Relaxed structures: Pb3Si3N8

Biaxial strain was applied to Pb3Si3N8 in the (0001) plane. Positive strain is tensile. Indices refer to the conventional cell of the ordered crystal (P-6). The atoms and the rest of the lattice relaxed, so that the only stress is the imposed one.

Pb3Si3N8 (P-6), unstable to distortion according to a learned potential, relaxed in HSE06 (VASP):
{"group": "P-6", "cell": {"a": 8.344, "c": 3.188}, "sites": [["N", "1d", "1/3", "2/3", 0.5], ["N", "1e", "2/3", "1/3", 0], ["N", "3j", 0.0517, 0.3874, 0], ["N", "3k", 0.0286, 0.7437, 0.5], ["Pb", "3j", 0.3801, 0.2309, 0], ["Si", "3k", 0.1691, 0.4325, 0.5]]}

Pb3Si3N8 (P-6), unstable to distortion according to a learned potential, relaxed in MS1 (VASP):
{"group": "P-6", "cell": {"a": 8.393, "c": 3.193}, "sites": [["N", "1d", "1/3", "2/3", 0.5], ["N", "1e", "2/3", "1/3", 0], ["N", "3j", 0.0506, 0.3935, 0], ["N", "3k", 0.0352, 0.7581, 0.5], ["Pb", "3j", 0.3781, 0.2327, 0], ["Si", "3k", 0.1665, 0.4339, 0.5]]}

Pb3Si3N8 (P-6), -1.6% biaxial strain in the (0001) plane, relaxed in HSE06 (VASP):
{"group": "P-6", "cell": {"a": 8.211, "c": 3.202}, "sites": [["N", "1d", "1/3", "2/3", 0.5], ["N", "1e", "2/3", "1/3", 0], ["N", "3j", 0.0469, 0.3905, 0], ["N", "3k", 0.0326, 0.7553, 0.5], ["Pb", "3j", 0.3789, 0.2364, 0], ["Si", "3k", 0.1631, 0.4322, 0.5]]}

Pb3Si3N8 (P-6), -1.6% biaxial strain in the (0001) plane, relaxed in PBEsol (VASP):
{"group": "P-6", "cell": {"a": 8.206, "c": 3.203}, "sites": [["N", "1d", "1/3", "2/3", 0.5], ["N", "1e", "2/3", "1/3", 0], ["N", "3j", 0.041, 0.3953, 0], ["N", "3k", 0.0403, 0.7719, 0.5], ["Pb", "3j", 0.3786, 0.2446, 0], ["Si", "3k", 0.1568, 0.433, 0.5]]}

Pb3Si3N8 (P-6), -1.6% biaxial strain in the (0001) plane, relaxed in r2SCAN (VASP):
{"group": "P-6", "cell": {"a": 8.23, "c": 3.203}, "sites": [["N", "1d", "1/3", "2/3", 0.5], ["N", "1e", "2/3", "1/3", 0], ["N", "3j", 0.0448, 0.3953, 0], ["N", "3k", 0.0387, 0.7667, 0.5], ["Pb", "3j", 0.3778, 0.2399, 0], ["Si", "3k", 0.16, 0.4335, 0.5]]}

Pb3Si3N8 (P-6), -1.6% biaxial strain in the (0001) plane, relaxed in MS1 (VASP):
{"group": "P-6", "cell": {"a": 8.258, "c": 3.205}, "sites": [["N", "1b", 0, 0, 0.5], ["N", "1c", "1/3", "2/3", 0], ["N", "3j", 0.0163, 0.2873, 0], ["N", "3k", 0.3968, 0.2947, 0.5], ["Pb", "3j", 0.0437, 0.5715, 0], ["Si", "3k", 0.2333, 0.061, 0.5]]}

Pb3Si3N8 (P-6), -0.8% biaxial strain in the (0001) plane, relaxed in HSE06 (VASP):
{"group": "P-6", "cell": {"a": 8.277, "c": 3.195}, "sites": [["N", "1b", 0, 0, 0.5], ["N", "1c", "1/3", "2/3", 0], ["N", "3j", 0.0066, 0.2842, 0], ["N", "3k", 0.3857, 0.3026, 0.5], ["Pb", "3j", 0.0462, 0.567, 0], ["Si", "3k", 0.2343, 0.067, 0.5]]}

Pb3Si3N8 (P-6), -0.8% biaxial strain in the (0001) plane, relaxed in PBEsol (VASP):
{"group": "P-6", "cell": {"a": 8.273, "c": 3.196}, "sites": [["N", "1d", "1/3", "2/3", 0.5], ["N", "1e", "2/3", "1/3", 0], ["N", "3j", 0.0426, 0.3942, 0], ["N", "3k", 0.0391, 0.7672, 0.5], ["Pb", "3j", 0.3792, 0.2422, 0], ["Si", "3k", 0.1592, 0.4334, 0.5]]}

Pb3Si3N8 (P-6), -0.8% biaxial strain in the (0001) plane, relaxed in r2SCAN (VASP):
{"group": "P-6", "cell": {"a": 8.297, "c": 3.196}, "sites": [["N", "1d", "1/3", "2/3", 0.5], ["N", "1e", "2/3", "1/3", 0], ["N", "3j", 0.0467, 0.3941, 0], ["N", "3k", 0.0372, 0.7616, 0.5], ["Pb", "3j", 0.3784, 0.2374, 0], ["Si", "3k", 0.1626, 0.4338, 0.5]]}

Pb3Si3N8 (P-6), -0.8% biaxial strain in the (0001) plane, relaxed in MS1 (VASP):
{"group": "P-6", "cell": {"a": 8.326, "c": 3.199}, "sites": [["N", "1d", "1/3", "2/3", 0.5], ["N", "1e", "2/3", "1/3", 0], ["N", "3j", 0.0481, 0.3946, 0], ["N", "3k", 0.037, 0.7636, 0.5], ["Pb", "3j", 0.3776, 0.2356, 0], ["Si", "3k", 0.1637, 0.4336, 0.5]]}

Pb3Si3N8 (P-6), +0.8% biaxial strain in the (0001) plane, relaxed in HSE06 (VASP):
{"group": "P-6", "cell": {"a": 8.411, "c": 3.182}, "sites": [["N", "1d", "1/3", "2/3", 0.5], ["N", "1e", "2/3", "1/3", 0], ["N", "3j", 0.0544, 0.3858, 0], ["N", "3k", 0.0263, 0.7373, 0.5], ["Pb", "3j", 0.3807, 0.2279, 0], ["Si", "3k", 0.1723, 0.4326, 0.5]]}

Pb3Si3N8 (P-6), +0.8% biaxial strain in the (0001) plane, relaxed in PBEsol (VASP):
{"group": "P-6", "cell": {"a": 8.406, "c": 3.183}, "sites": [["N", "1d", "1/3", "2/3", 0.5], ["N", "1e", "2/3", "1/3", 0], ["N", "3j", 0.0469, 0.3919, 0], ["N", "3k", 0.036, 0.757, 0.5], ["Pb", "3j", 0.3801, 0.2367, 0], ["Si", "3k", 0.1645, 0.434, 0.5]]}

Pb3Si3N8 (P-6), +0.8% biaxial strain in the (0001) plane, relaxed in r2SCAN (VASP):
{"group": "P-6", "cell": {"a": 8.43, "c": 3.184}, "sites": [["N", "1d", "1/3", "2/3", 0.5], ["N", "1e", "2/3", "1/3", 0], ["N", "3j", 0.0513, 0.3916, 0], ["N", "3k", 0.0336, 0.7507, 0.5], ["Pb", "3j", 0.3796, 0.2322, 0], ["Si", "3k", 0.1682, 0.4342, 0.5]]}

Pb3Si3N8 (P-6), +0.8% biaxial strain in the (0001) plane, relaxed in MS1 (VASP):
{"group": "P-6", "cell": {"a": 8.46, "c": 3.188}, "sites": [["N", "1d", "1/3", "2/3", 0.5], ["N", "1e", "2/3", "1/3", 0], ["N", "3j", 0.0531, 0.3923, 0], ["N", "3k", 0.0332, 0.7524, 0.5], ["Pb", "3j", 0.3787, 0.23, 0], ["Si", "3k", 0.1694, 0.4341, 0.5]]}

Pb3Si3N8 (P-6), +1.6% biaxial strain in the (0001) plane, relaxed in HSE06 (VASP):
{"group": "P-6", "cell": {"a": 8.478, "c": 3.176}, "sites": [["N", "1d", "1/3", "2/3", 0.5], ["N", "1e", "2/3", "1/3", 0], ["N", "3j", 0.0572, 0.3841, 0], ["N", "3k", 0.024, 0.7311, 0.5], ["Pb", "3j", 0.3814, 0.2253, 0], ["Si", "3k", 0.1755, 0.4327, 0.5]]}

Pb3Si3N8 (P-6), +1.6% biaxial strain in the (0001) plane, relaxed in PBEsol (VASP):
{"group": "P-6", "cell": {"a": 8.473, "c": 3.177}, "sites": [["N", "1d", "1/3", "2/3", 0.5], ["N", "1e", "2/3", "1/3", 0], ["N", "3j", 0.0496, 0.3907, 0], ["N", "3k", 0.034, 0.7514, 0.5], ["Pb", "3j", 0.3804, 0.2336, 0], ["Si", "3k", 0.1675, 0.4341, 0.5]]}

Pb3Si3N8 (P-6), +1.6% biaxial strain in the (0001) plane, relaxed in r2SCAN (VASP):
{"group": "P-6", "cell": {"a": 8.497, "c": 3.179}, "sites": [["N", "1d", "1/3", "2/3", 0.5], ["N", "1e", "2/3", "1/3", 0], ["N", "3j", 0.054, 0.3902, 0], ["N", "3k", 0.0315, 0.7449, 0.5], ["Pb", "3j", 0.3801, 0.2294, 0], ["Si", "3k", 0.1712, 0.4343, 0.5]]}

Pb3Si3N8 (P-6), +1.6% biaxial strain in the (0001) plane, relaxed in MS1 (VASP):
{"group": "P-6", "cell": {"a": 8.527, "c": 3.183}, "sites": [["N", "1d", "1/3", "2/3", 0.5], ["N", "1e", "2/3", "1/3", 0], ["N", "3j", 0.0557, 0.3911, 0], ["N", "3k", 0.0312, 0.7468, 0.5], ["Pb", "3j", 0.3793, 0.2276, 0], ["Si", "3k", 0.1724, 0.4342, 0.5]]}

Pb3Si3N8 (P-6), +1.6% biaxial strain in the (0001) plane, other dimensions held, relaxed in HSE06 (VASP):
{"group": "P-6", "cell": {"a": 8.478, "c": 3.189}, "sites": [["N", "1d", "1/3", "2/3", 0.5], ["N", "1e", "2/3", "1/3", 0], ["N", "3j", 0.058, 0.3837, 0], ["N", "3k", 0.0232, 0.7299, 0.5], ["Pb", "3j", 0.3812, 0.2248, 0], ["Si", "3k", 0.176, 0.4325, 0.5]]}

Pb3Si3N8 (P-6), +1.6% biaxial strain in the (0001) plane, other dimensions held, relaxed in PBEsol (VASP):
{"group": "P-6", "cell": {"a": 8.473, "c": 3.189}, "sites": [["N", "1d", "1/3", "2/3", 0.5], ["N", "1e", "2/3", "1/3", 0], ["N", "3j", 0.0505, 0.3904, 0], ["N", "3k", 0.0333, 0.7504, 0.5], ["Pb", "3j", 0.3802, 0.233, 0], ["Si", "3k", 0.1679, 0.434, 0.5]]}

Pb3Si3N8 (P-6), +1.6% biaxial strain in the (0001) plane, other dimensions held, relaxed in r2SCAN (VASP):
{"group": "P-6", "cell": {"a": 8.497, "c": 3.19}, "sites": [["N", "1d", "1/3", "2/3", 0.5], ["N", "1e", "2/3", "1/3", 0], ["N", "3j", 0.0547, 0.3899, 0], ["N", "3k", 0.0308, 0.7439, 0.5], ["Pb", "3j", 0.3799, 0.2289, 0], ["Si", "3k", 0.1716, 0.4342, 0.5]]}

Pb3Si3N8 (P-6), +1.6% biaxial strain in the (0001) plane, other dimensions held, relaxed in MS1 (VASP):
{"group": "P-6", "cell": {"a": 8.527, "c": 3.193}, "sites": [["N", "1d", "1/3", "2/3", 0.5], ["N", "1e", "2/3", "1/3", 0], ["N", "3j", 0.0566, 0.3909, 0], ["N", "3k", 0.0305, 0.7457, 0.5], ["Pb", "3j", 0.3791, 0.227, 0], ["Si", "3k", 0.1728, 0.434, 0.5]]}
